Relaxed structures from a DFT study of Li on Be's site in BeO (P63mc)

They can include metastable forms, forms that only their symmetry keeps from distorting, and reference structures, such as a clean host or a free molecule. Many lattices were held, and may come from another functional.

A supercell with the defect (35 Be, 1 Li and 36 O atoms, charge -1), relaxed in r2SCAN:
72
Lattice="8.0785 0 0 4.0393 6.9962 0 0 0 8.7474" pbc="T T T"
O 4.041 3.885 1.648
O 8.08 6.217 1.648
O 2.694 1.553 1.657
O 5.388 1.553 1.657
O 6.734 3.885 1.657
O 9.426 3.885 1.657
O 5.387 6.218 1.657
O 10.773 6.218 1.657
O 8.08 1.553 1.81
Be 1.327 0.789 2.2
Be 4.038 0.781 2.178
Be 6.748 0.789 2.2
Be 2.686 3.108 2.175
Be 5.389 3.108 2.175
Be 8.077 3.09 2.2
Be 4.038 5.448 2.175
Be 6.728 5.441 2.178
Be 9.426 5.441 2.178
O 4.037 0.777 3.835
O 2.692 3.112 3.834
O 5.383 3.112 3.833
O 4.037 5.441 3.834
O 6.732 5.444 3.835
O 9.421 5.444 3.835
O 1.357 0.772 3.869
O 6.718 0.772 3.869
O 8.077 3.125 3.869
Be 2.697 1.552 4.377
Be 5.385 1.552 4.377
Be 8.08 1.553 4.388
Be 4.041 3.885 4.37
Be 6.733 3.888 4.377
Be 9.426 3.888 4.377
Be 5.389 6.216 4.377
Be 8.08 6.218 4.373
Be 10.771 6.216 4.377
O 2.705 1.561 6.014
O 5.376 1.561 6.014
O 8.08 1.553 6.046
O 4.041 3.885 6.021
O 6.722 3.891 6.014
O 9.439 3.891 6.014
O 5.386 6.204 6.014
O 8.08 6.217 6.025
O 10.774 6.204 6.014
Be 1.357 0.771 6.583
Be 4.038 0.784 6.569
Be 6.718 0.771 6.583
Be 2.69 3.11 6.562
Be 5.385 3.11 6.562
Be 8.077 3.125 6.583
Be 4.038 5.444 6.562
Be 6.726 5.44 6.569
Be 9.428 5.44 6.569
O 1.468 0.708 8.162
O 6.607 0.708 8.162
O 4.038 0.782 8.213
O 2.691 3.111 8.209
O 5.384 3.111 8.209
O 8.077 3.253 8.162
O 4.037 5.443 8.209
O 6.728 5.442 8.213
O 9.426 5.442 8.213
Be 2.686 1.533 8.733
Be 5.395 1.533 8.733
Li 8.08 1.553 8.74
Be 4.041 3.885 8.739
Be 6.755 3.889 8.733
Be 9.405 3.889 8.733
Be 5.401 6.235 8.733
Be 8.08 6.217 8.733
Be 10.759 6.235 8.733

A supercell with the defect (95 Be, 1 Li and 96 O atoms, charge -1), relaxed in r2SCAN:
192
Lattice="10.7714 0 0 5.3857 9.3283 0 0 0 13.1211" pbc="T T T"
Be 5.385 1.553 0
Be 8.079 6.219 0
Be 13.463 6.219 0
O 2.695 1.554 1.657
O 5.385 1.556 1.658
O 8.076 1.554 1.657
O 4.039 3.887 1.653
O 6.732 3.887 1.653
O 9.424 3.889 1.657
O 12.119 3.889 1.657
O 5.385 6.218 1.653
O 8.077 6.218 1.658
O 10.771 6.219 1.653
O 13.466 6.218 1.658
O 6.733 8.549 1.657
O 14.809 8.549 1.657
O 9.425 8.551 1.653
O 12.117 8.551 1.653
O 10.771 1.554 1.81
Be 1.329 0.788 2.195
Be 4.034 0.78 2.183
Be 6.738 0.78 2.183
Be 9.442 0.788 2.195
Be 2.685 3.105 2.179
Be 5.386 3.11 2.182
Be 8.087 3.105 2.179
Be 10.772 3.09 2.195
Be 4.039 5.442 2.182
Be 6.732 5.442 2.182
Be 9.425 5.436 2.182
Be 12.118 5.436 2.182
Be 5.386 7.783 2.179
Be 8.073 7.777 2.182
Be 10.772 7.774 2.181
Be 13.47 7.777 2.183
O 4.042 0.777 3.843
O 6.73 0.777 3.843
O 2.693 3.11 3.844
O 5.386 3.11 3.84
O 8.079 3.109 3.844
O 4.04 5.442 3.84
O 6.732 5.442 3.84
O 9.424 5.444 3.843
O 12.119 5.444 3.843
O 5.386 7.774 3.844
O 8.081 7.772 3.843
O 10.772 7.774 3.839
O 13.463 7.772 3.843
O 1.362 0.769 3.871
O 9.41 0.769 3.871
O 10.772 3.127 3.871
Be 2.693 1.552 4.378
Be 5.385 1.554 4.37
Be 8.078 1.552 4.378
Be 10.771 1.554 4.362
Be 4.037 3.886 4.37
Be 6.734 3.886 4.37
Be 9.427 3.888 4.378
Be 12.116 3.888 4.378
Be 5.385 6.221 4.37
Be 8.079 6.219 4.37
Be 10.771 6.218 4.371
Be 13.463 6.219 4.37
Be 6.734 8.552 4.378
Be 9.425 8.551 4.371
Be 12.118 8.551 4.371
Be 14.808 8.552 4.378
O 2.696 1.556 6.033
O 5.385 1.555 6.026
O 8.075 1.556 6.033
O 10.771 1.554 6.032
O 4.04 3.887 6.025
O 6.73 3.887 6.025
O 9.422 3.889 6.033
O 12.12 3.889 6.033
O 5.385 6.217 6.025
O 8.078 6.218 6.026
O 10.771 6.219 6.026
O 13.464 6.218 6.026
O 6.732 8.547 6.033
O 14.81 8.547 6.033
O 9.425 8.55 6.026
O 12.117 8.55 6.026
Be 1.344 0.779 6.564
Be 4.04 0.778 6.562
Be 6.732 0.778 6.562
Be 9.428 0.779 6.564
Be 2.694 3.11 6.562
Be 5.386 3.11 6.559
Be 8.077 3.11 6.562
Be 10.772 3.107 6.564
Be 4.04 5.442 6.559
Be 6.732 5.442 6.559
Be 9.425 5.442 6.562
Be 12.118 5.442 6.562
Be 5.386 7.772 6.562
Be 8.079 7.773 6.562
Be 10.772 7.774 6.561
Be 13.464 7.773 6.562
O 1.346 0.778 8.215
O 4.042 0.776 8.209
O 6.73 0.776 8.209
O 9.426 0.778 8.215
O 2.696 3.112 8.208
O 5.386 3.11 8.21
O 8.076 3.112 8.208
O 10.772 3.109 8.215
O 4.04 5.442 8.21
O 6.732 5.442 8.21
O 9.426 5.445 8.209
O 12.118 5.445 8.209
O 5.386 7.77 8.208
O 8.082 7.773 8.209
O 10.772 7.774 8.212
O 13.462 7.773 8.209
Be 2.693 1.555 8.749
Be 5.385 1.554 8.749
Be 8.077 1.555 8.749
Be 4.039 3.886 8.75
Be 6.732 3.886 8.75
Be 9.424 3.887 8.749
Be 12.119 3.887 8.749
Be 5.385 6.219 8.75
Be 8.079 6.219 8.749
Be 13.463 6.219 8.749
Be 6.731 8.55 8.749
Be 14.811 8.55 8.749
Be 10.771 1.554 8.773
Be 10.771 6.218 8.751
Be 9.424 8.551 8.751
Be 12.118 8.551 8.751
O 2.705 1.561 10.383
O 5.385 1.557 10.393
O 8.066 1.561 10.383
O 10.771 1.554 10.419
O 4.042 3.888 10.397
O 6.729 3.888 10.397
O 9.413 3.894 10.383
O 12.129 3.894 10.383
O 5.385 6.215 10.397
O 8.076 6.217 10.393
O 10.771 6.219 10.398
O 13.466 6.217 10.393
O 6.733 8.537 10.383
O 14.809 8.537 10.383
O 9.425 8.551 10.398
O 12.117 8.551 10.398
Be 4.04 0.781 10.939
Be 6.732 0.781 10.939
Be 2.69 3.108 10.935
Be 5.386 3.11 10.936
Be 8.082 3.108 10.935
Be 4.04 5.442 10.936
Be 6.732 5.442 10.936
Be 9.422 5.44 10.939
Be 12.121 5.44 10.939
Be 5.386 7.778 10.935
Be 8.076 7.772 10.939
Be 10.772 7.774 10.938
Be 13.468 7.772 10.939
Be 1.362 0.769 10.958
Be 9.409 0.768 10.958
Be 10.772 3.128 10.958
O 1.483 0.699 12.536
O 9.289 0.699 12.536
O 10.772 3.267 12.536
O 4.067 0.778 12.586
O 6.705 0.777 12.586
O 2.695 3.111 12.582
O 5.386 3.112 12.586
O 8.077 3.11 12.582
O 4.042 5.44 12.586
O 6.73 5.44 12.586
O 9.412 5.465 12.586
O 12.132 5.465 12.586
O 5.386 7.772 12.582
O 8.092 7.75 12.586
O 10.772 7.774 12.585
O 13.451 7.75 12.586
Be 2.69 1.534 13.108
Be 8.081 1.534 13.108
Li 10.771 1.554 13.107
Be 4.033 3.883 13.117
Be 6.738 3.883 13.117
Be 9.444 3.894 13.108
Be 12.099 3.894 13.108
Be 5.385 6.226 13.117
Be 10.771 6.218 13.114
Be 6.748 8.563 13.108
Be 9.424 8.551 13.114
Be 12.118 8.551 13.114
Be 14.794 8.563 13.108

A supercell with the defect (35 Be, 1 Li and 36 O atoms, charge -1), relaxed in HSE06 with r2SCAN's correction to the forces for the k-mesh:
72
Lattice="8.0527 0 0 4.0263 6.9738 0 0 0 8.7199" pbc="T T T"
O 4.028 3.873 1.643
O 8.054 6.197 1.643
O 2.685 1.548 1.651
O 5.371 1.548 1.651
O 6.713 3.873 1.651
O 9.396 3.873 1.651
O 5.37 6.198 1.651
O 10.738 6.198 1.651
O 8.054 1.548 1.807
Be 1.324 0.786 2.195
Be 4.025 0.778 2.171
Be 6.726 0.786 2.195
Be 2.678 3.098 2.169
Be 5.372 3.098 2.169
Be 8.051 3.082 2.195
Be 4.025 5.431 2.169
Be 6.707 5.424 2.171
Be 9.396 5.424 2.171
O 4.025 0.774 3.823
O 2.684 3.102 3.821
O 5.365 3.102 3.821
O 4.025 5.424 3.821
O 6.711 5.427 3.823
O 9.391 5.427 3.823
O 1.353 0.769 3.857
O 6.696 0.769 3.857
O 8.051 3.116 3.857
Be 2.688 1.548 4.363
Be 5.367 1.548 4.363
Be 8.054 1.549 4.373
Be 4.028 3.873 4.356
Be 6.711 3.876 4.363
Be 9.397 3.876 4.363
Be 5.372 6.196 4.363
Be 8.054 6.198 4.359
Be 10.736 6.196 4.363
O 8.054 1.548 6.025
O 2.697 1.556 5.995
O 5.359 1.556 5.995
O 4.028 3.873 6.002
O 6.7 3.879 5.995
O 9.409 3.879 5.995
O 5.369 6.184 5.995
O 8.054 6.197 6.006
O 10.74 6.184 5.995
Be 4.025 0.781 6.549
Be 2.681 3.1 6.542
Be 5.368 3.1 6.542
Be 4.025 5.427 6.542
Be 6.705 5.423 6.549
Be 9.398 5.423 6.549
Be 1.354 0.768 6.56
Be 6.696 0.768 6.56
Be 8.051 3.116 6.56
O 1.464 0.705 8.136
O 6.585 0.705 8.136
O 8.051 3.243 8.136
O 4.025 0.78 8.187
O 2.683 3.101 8.183
O 5.366 3.101 8.183
O 4.024 5.425 8.183
O 6.706 5.424 8.187
O 9.396 5.424 8.187
Be 2.679 1.529 8.706
Be 5.376 1.529 8.706
Li 8.054 1.548 8.714
Be 4.028 3.873 8.712
Be 6.732 3.877 8.706
Be 9.375 3.877 8.706
Be 5.383 6.213 8.706
Be 8.054 6.198 8.706
Be 10.724 6.214 8.706

A supercell with the defect (35 Be, 1 Li and 36 O atoms, charge -1), relaxed in PBEsol with r2SCAN's correction to the forces for the k-mesh:
72
Lattice="8.0834 0 0 4.0417 7.0004 0 0 0 8.7516" pbc="T T T"
O 4.043 3.888 1.649
O 8.085 6.221 1.649
O 2.696 1.553 1.657
O 5.391 1.554 1.657
O 6.739 3.887 1.657
O 9.432 3.887 1.657
O 5.391 6.222 1.657
O 10.779 6.222 1.657
O 8.085 1.554 1.811
Be 1.33 0.788 2.202
Be 4.04 0.781 2.179
Be 6.75 0.788 2.202
Be 2.688 3.11 2.177
Be 5.392 3.11 2.177
Be 8.082 3.094 2.202
Be 6.733 5.445 2.179
Be 9.431 5.445 2.179
Be 4.04 5.451 2.177
O 4.04 0.777 3.836
O 2.694 3.114 3.835
O 5.385 3.114 3.835
O 4.04 5.445 3.835
O 6.736 5.448 3.836
O 9.427 5.448 3.836
O 1.359 0.772 3.87
O 6.721 0.772 3.87
O 8.081 3.128 3.87
Be 2.699 1.554 4.379
Be 5.387 1.554 4.379
Be 8.085 1.554 4.386
Be 4.043 3.888 4.373
Be 6.737 3.891 4.379
Be 9.433 3.891 4.379
Be 5.393 6.219 4.379
Be 8.085 6.221 4.376
Be 10.777 6.219 4.379
O 2.707 1.562 6.016
O 5.38 1.562 6.016
O 8.085 1.554 6.045
O 4.043 3.888 6.025
O 6.726 3.893 6.016
O 9.445 3.893 6.016
O 5.39 6.208 6.016
O 8.085 6.221 6.029
O 10.781 6.208 6.016
Be 1.359 0.772 6.582
Be 4.04 0.784 6.573
Be 6.722 0.772 6.582
Be 2.691 3.112 6.566
Be 5.389 3.112 6.566
Be 8.082 3.128 6.582
Be 4.04 5.448 6.566
Be 6.73 5.444 6.573
Be 9.433 5.444 6.573
O 1.468 0.709 8.166
O 6.612 0.709 8.166
O 4.04 0.783 8.218
O 2.693 3.113 8.214
O 5.386 3.113 8.214
O 8.082 3.255 8.166
O 4.04 5.446 8.214
O 6.731 5.445 8.218
O 9.432 5.445 8.218
Be 2.689 1.535 8.739
Be 5.397 1.535 8.739
Li 8.085 1.554 8.745
Be 4.043 3.888 8.744
Be 6.757 3.891 8.739
Be 9.412 3.891 8.739
Be 5.403 6.237 8.739
Be 8.085 6.221 8.738
Be 10.767 6.237 8.739
